Relaxed structures: TiRuO4

A uniaxial stress strained TiRuO4 along [001]. Positive strain is tensile. Indices refer to the conventional cell of the ordered crystal (Pmn21). On the tetragonal axes of the simpler crystal in which Ti and Ru aren't told apart, [001] is of the type <100>. The atoms and the rest of the lattice relaxed, so that the only stress is the imposed one.

TiRuO4 (Pmn21), -0.75% uniaxial strain along [001], spin-polarized, relaxed in PBEsol (Quantum ESPRESSO):
{"group": "Pmn2_1", "cell": {"a": 3.013, "b": 9.109, "c": 4.529}, "sites": [["O", "2a", 0, 0.0257, 0.6959], ["O", "2a", 0, 0.2212, 0.3055], ["O", "2a", 0, 0.5297, 0.6963], ["O", "2a", 0, 0.7247, 0.3057], ["Ru", "2a", 0, 0.8796, 0.9973], ["Ti", "2a", 0, 0.3753, 0.9994]]}

TiRuO4 (Pmn21), -1.5% uniaxial strain along [001], spin-polarized, relaxed in PBEsol (Quantum ESPRESSO):
{"group": "Pmn2_1", "cell": {"a": 3.016, "b": 9.156, "c": 4.495}, "sites": [["O", "2a", 0, 0.027, 0.6981], ["O", "2a", 0, 0.2199, 0.3025], ["O", "2a", 0, 0.5311, 0.6993], ["O", "2a", 0, 0.7233, 0.303], ["Ru", "2a", 0, 0.8794, 0.9975], ["Ti", "2a", 0, 0.3753, 0.9996]]}

TiRuO4 (Pmn21), -2.25% uniaxial strain along [001], spin-polarized, relaxed in PBEsol (Quantum ESPRESSO):
{"group": "Pmn2_1", "cell": {"a": 3.019, "b": 9.199, "c": 4.461}, "sites": [["O", "2a", 0, 0.028, 0.6998], ["O", "2a", 0, 0.2187, 0.3001], ["O", "2a", 0, 0.5322, 0.7017], ["O", "2a", 0, 0.7222, 0.3008], ["Ru", "2a", 0, 0.8792, 0.9977], ["Ti", "2a", 0, 0.3754, 0.9999]]}

TiRuO4 (Pmn21), -2.25% uniaxial strain along [001], other dimensions held, relaxed in PBEsol (Quantum ESPRESSO):
{"group": "Pmn2_1", "cell": {"a": 3.01, "b": 9.06, "c": 4.461}, "sites": [["O", "2a", 0, 0.0269, 0.6968], ["O", "2a", 0, 0.2203, 0.3025], ["O", "2a", 0, 0.5309, 0.7005], ["O", "2a", 0, 0.7233, 0.3033], ["Ru", "2a", 0, 0.8791, 0.9972], ["Ti", "2a", 0, 0.3756, 0.9997]]}
